Relaxed structures: Pb2TeS

In Pb2TeS, every Pb atom was replaced by Ga or Hg. Each began in the structure of Pb2TeS, and the atoms and the lattice relaxed within its symmetry.

Hg2TeS (R-3m), held on the lattice of Pb2TeS, relaxed in PBE (VASP):
{"group": "R-3m", "cell": {"a": 4.441, "c": 21.781}, "sites": [["Hg", "6c", 0, 0, 0.258], ["S", "3a", 0, 0, 0], ["Te", "3b", 0, 0, 0.5]]}
